Relaxed structures: VPtSe4

In a sheet of VPtSe4, one V atom in 6 was replaced by Nb or W. All runs used one cell of 36 atoms, in which the atoms and the in-plane lattice relaxed.

A sheet of VPtSe4, spin-polarized, relaxed in r2SCAN:
36
Lattice="5.9266 10.8102 0 -11.8533 0 0 0 0 16.3234" pbc="T T F"
Se -9.925 0 6.505
Se -3.998 0 6.505
Se -3.998 3.603 6.505
Se 1.928 3.603 6.505
Se -3.998 7.207 6.505
Se 1.928 7.207 6.505
Se -7.032 1.802 6.894
Se -1.105 1.802 6.894
Se -7.032 5.405 6.894
Se -1.105 5.405 6.894
Se -1.105 9.009 6.894
Se 4.821 9.009 6.894
V -9.327 1.802 8.126
V -3.401 1.802 8.126
V -3.401 5.405 8.126
V 2.526 5.405 8.126
V -3.401 9.009 8.126
V 2.526 9.009 8.126
Pt -11.839 0 8.194
Pt -5.912 0 8.194
Pt -5.912 3.603 8.194
Pt 0.014 3.603 8.194
Pt -5.912 7.207 8.194
Pt 0.014 7.207 8.194
Se -8.077 0 9.466
Se -2.151 0 9.466
Se -8.077 3.603 9.466
Se -2.151 3.603 9.466
Se -2.151 7.207 9.466
Se 3.776 7.207 9.466
Se -5.069 1.802 9.805
Se 0.857 1.802 9.805
Se -5.07 5.405 9.805
Se 0.857 5.405 9.805
Se -5.07 9.009 9.805
Se 0.857 9.009 9.805

A sheet of VPtSe4, spin-polarized, relaxed in PBEsol:
36
Lattice="5.8389 10.5263 0 -11.6778 0 0 0 0 16.3234" pbc="T T F"
Se -9.748 0 6.479
Se -3.909 0 6.479
Se -3.909 3.509 6.479
Se 1.93 3.509 6.479
Se -3.909 7.018 6.479
Se 1.93 7.018 6.479
Se -6.973 1.754 6.892
Se -1.134 1.754 6.892
Se -6.973 5.263 6.892
Se -1.134 5.263 6.892
Se -1.134 8.772 6.892
Se 4.705 8.772 6.892
V -9.222 1.754 8.124
V -3.383 1.754 8.124
V -3.383 5.263 8.124
V 2.456 5.263 8.124
V -3.383 8.772 8.124
V 2.456 8.772 8.124
Pt -11.631 0 8.195
Pt -5.792 0 8.195
Pt -5.792 3.509 8.195
Pt 0.047 3.509 8.195
Pt -5.792 7.018 8.195
Pt 0.047 7.018 8.195
Se -7.969 0 9.45
Se -2.13 0 9.45
Se -7.969 3.509 9.45
Se -2.13 3.509 9.45
Se -2.13 7.018 9.45
Se 3.709 7.018 9.45
Se -4.968 1.754 9.849
Se 0.871 1.754 9.849
Se -4.968 5.263 9.849
Se 0.871 5.263 9.849
Se -4.968 8.772 9.849
Se 0.871 8.772 9.849

A sheet of VPtSe4, spin-polarized, relaxed in HSE06:
36
Lattice="5.8755 10.7901 0 -11.751 0 0 0 0 16.3234" pbc="T T F"
Se -9.839 0 6.497
Se -3.963 0 6.497
Se -3.963 3.597 6.497
Se 1.912 3.597 6.497
Se -3.963 7.193 6.497
Se 1.912 7.193 6.497
Se -6.967 1.798 6.915
Se -1.091 1.798 6.915
Se -6.967 5.395 6.915
Se -1.091 5.395 6.915
Se -1.091 8.992 6.915
Se 4.784 8.992 6.915
V -9.255 1.798 8.117
V -3.38 1.798 8.117
V -3.38 5.395 8.117
V 2.496 5.395 8.117
V -3.38 8.992 8.117
V 2.496 8.992 8.117
Pt -11.733 0 8.199
Pt -5.858 0 8.199
Pt -5.858 3.597 8.199
Pt 0.018 3.597 8.199
Pt -5.858 7.193 8.199
Pt 0.018 7.193 8.199
Se -8.012 0 9.462
Se -2.137 0 9.462
Se -8.012 3.597 9.462
Se -2.137 3.597 9.462
Se -2.137 7.193 9.462
Se 3.739 7.193 9.462
Se -5.021 1.798 9.798
Se 0.854 1.798 9.798
Se -5.021 5.395 9.798
Se 0.854 5.395 9.798
Se -5.021 8.992 9.798
Se 0.854 8.992 9.798

Nb substituting for V in a sheet of VPtSe4, 1 in 6, spin-polarized, relaxed in r2SCAN:
36
Lattice="5.9915 10.8313 0 -11.9831 0 0 0 0 16.3234" pbc="T T F"
Se -4.043 3.614 6.522
Se 1.865 3.663 6.464
Se -4.031 7.216 6.525
Se 1.961 7.226 6.525
Se -4.126 10.779 6.464
Se 1.949 10.828 6.522
Se -7.049 1.805 6.852
Se -1.187 1.805 6.876
Se -7.057 5.416 6.873
Se -1.124 5.412 6.908
Se -1.066 9.025 6.873
Se 4.868 9.03 6.908
Nb -9.499 1.805 8.046
V -3.457 1.805 8.137
V -3.428 5.407 8.14
V 2.563 9.034 8.14
Pt -5.964 0 8.195
Pt -0.046 0.027 8.2
Pt -5.964 3.61 8.195
Pt -0.046 3.584 8.2
V 2.662 5.485 8.151
Pt -5.974 7.233 8.202
Pt 0.018 7.209 8.202
V -3.329 8.956 8.151
Se -2.195 0.011 9.475
Se -8.123 3.62 9.483
Se -2.195 3.6 9.475
Se -2.141 7.181 9.491
Se 3.851 7.261 9.491
Se -2.132 10.821 9.483
Se -5.132 1.805 9.812
Se 0.779 1.805 9.841
Se -5.131 5.419 9.798
Se 0.869 5.389 9.758
Se 0.86 9.023 9.798
Se -5.123 9.053 9.758

Nb substituting for V in a sheet of VPtSe4, 1 in 6, spin-polarized, relaxed in PBEsol:
36
Lattice="5.8726 10.4548 0 -11.7453 0 0 0 0 16.3234" pbc="T T F"
Se 1.815 3.524 6.374
Se -4.057 10.416 6.374
Se -3.917 3.5 6.483
Se 1.965 6.915 6.518
Se -3.908 7.025 6.518
Se 1.955 10.44 6.483
Se -6.913 1.742 6.826
Se -1.182 1.742 6.885
Se -7.009 5.203 6.884
Se -1.173 5.249 6.895
Se -1.137 8.737 6.884
Se 4.7 8.69 6.895
Nb -9.286 1.742 8.105
V -3.396 1.742 8.132
V 2.493 5.045 8.13
V -3.414 5.26 8.125
V 2.459 8.68 8.125
V -3.379 8.895 8.13
Pt -5.783 -0.001 8.206
Pt -5.783 3.486 8.206
Pt 0.025 3.491 8.187
Pt -5.835 6.962 8.195
Pt 0.038 6.978 8.195
Pt -5.848 10.449 8.187
Se 3.71 6.921 9.433
Se -2.163 7.019 9.433
Se -7.937 3.508 9.523
Se -2.151 3.507 9.454
Se -2.064 10.432 9.523
Se 3.722 10.432 9.454
Se 0.895 5.23 9.834
Se -4.978 8.71 9.834
Se -4.948 1.742 9.876
Se 0.788 1.742 9.899
Se -4.979 5.236 9.862
Se 0.894 8.704 9.862

W substituting for V in a sheet of VPtSe4, 1 in 6, spin-polarized, relaxed in r2SCAN:
36
Lattice="6.0405 10.7979 0 -11.9489 -0.0746 0 0 0 16.3234" pbc="T T F"
Se -10.11 -0.004 6.342
Se -4.027 -0.009 6.517
Se -4.068 3.611 6.541
Se 1.949 3.554 6.54
Se 1.985 7.154 6.517
Se -4.031 7.25 6.615
Se -0.972 8.99 6.841
Se -7.073 1.714 6.906
Se -1.152 1.815 6.878
Se -7.112 5.282 6.904
Se -1.121 5.375 6.932
Se 4.896 8.967 6.908
V -3.419 1.809 8.133
V 2.601 8.967 8.132
V -3.203 9.297 8.065
W -9.435 1.573 8.158
Pt -5.981 3.51 8.23
Pt 0.018 3.567 8.206
V -3.416 5.419 8.162
V 2.547 5.385 8.157
Pt -5.996 7.072 8.226
Pt 0.045 7.166 8.199
Pt 0.135 10.752 8.218
Pt 6.037 10.796 8.154
Se -2.149 7.285 9.427
Se 3.881 10.772 9.442
Se -8.164 3.49 9.48
Se -2.148 3.607 9.491
Se 3.807 7.164 9.503
Se -8.023 -0.007 9.602
Se -5.013 8.893 9.662
Se -5.057 1.742 9.84
Se -5.128 5.311 9.821
Se 0.856 5.373 9.823
Se 0.941 8.948 9.818
Se 0.823 1.739 9.865

W substituting for V in a sheet of VPtSe4, 1 in 6, spin-polarized, relaxed in PBEsol:
36
Lattice="5.8851 10.4252 0 -11.7467 -0.013 0 0 0 16.3234" pbc="T T F"
Se 1.883 6.932 6.439
Se -4.096 10.395 6.368
Se -9.766 3.422 6.542
Se -3.998 3.493 6.462
Se 2.056 10.42 6.48
Se -3.889 7.024 6.56
Se -6.988 1.679 6.877
Se -1.189 1.761 6.885
Se -7.045 5.202 6.881
Se -1.173 5.212 6.894
Se -1.12 8.726 6.879
Se 4.7 8.657 6.89
V -3.412 1.789 8.123
V -3.425 5.193 8.124
V 2.449 5.277 8.132
V 2.466 8.612 8.112
Pt -0.007 0.004 8.198
W -9.291 1.488 8.19
Pt -5.861 3.461 8.209
Pt 0.054 3.477 8.204
Pt -5.824 6.92 8.201
Pt 0.02 6.951 8.2
V -3.36 8.966 8.161
Pt 0.161 10.411 8.195
Se -2.191 7.01 9.431
Se 3.69 10.409 9.446
Se -8.06 3.449 9.457
Se -2.127 3.498 9.464
Se 3.762 6.939 9.474
Se -2.018 10.388 9.566
Se -4.973 8.665 9.833
Se -4.963 1.742 9.868
Se 0.807 1.749 9.916
Se -4.997 5.184 9.86
Se 0.878 5.233 9.866
Se 0.925 8.665 9.864
